Relaxed structures: MnFeNi2

Biaxial strain was applied to MnFeNi2 in the (001) plane. Positive strain is tensile. The atoms and the rest of the lattice relaxed, so that the only stress is the imposed one.

MnFeNi2 (I-4m2), +1.2% biaxial strain in the (001) plane, spin-polarized, not the ground state, relaxed in PBEsol (VASP):
{"group": "I-4m2", "cell": {"a": 3.535, "c": 7.228}, "sites": [["Fe", "2a", 0, 0, 0], ["Mn", "2d", 0, 0.5, 0.75], ["Ni", "2b", 0, 0, 0.5], ["Ni", "2c", 0, 0.5, 0.25]]}

MnFeNi2 (I-4m2), +2.4% biaxial strain in the (001) plane, spin-polarized, not the ground state, relaxed in PBEsol (VASP):
{"group": "I-4m2", "cell": {"a": 3.576, "c": 7.111}, "sites": [["Fe", "2a", 0, 0, 0], ["Mn", "2d", 0, 0.5, 0.75], ["Ni", "2b", 0, 0, 0.5], ["Ni", "2c", 0, 0.5, 0.25]]}

MnFeNi2 (I-4m2), +3.6% biaxial strain in the (001) plane, spin-polarized, not the ground state, relaxed in PBEsol (VASP):
{"group": "I-4m2", "cell": {"a": 3.618, "c": 6.984}, "sites": [["Fe", "2a", 0, 0, 0], ["Mn", "2d", 0, 0.5, 0.75], ["Ni", "2b", 0, 0, 0.5], ["Ni", "2c", 0, 0.5, 0.25]]}

MnFeNi2 (I-4m2), +3.6% biaxial strain in the (001) plane, other dimensions held, spin-polarized, not the ground state, relaxed in PBEsol (VASP):
{"group": "I-4m2", "cell": {"a": 3.618, "c": 7.338}, "sites": [["Fe", "2a", 0, 0, 0], ["Mn", "2d", 0, 0.5, 0.75], ["Ni", "2b", 0, 0, 0.5], ["Ni", "2c", 0, 0.5, 0.25]]}
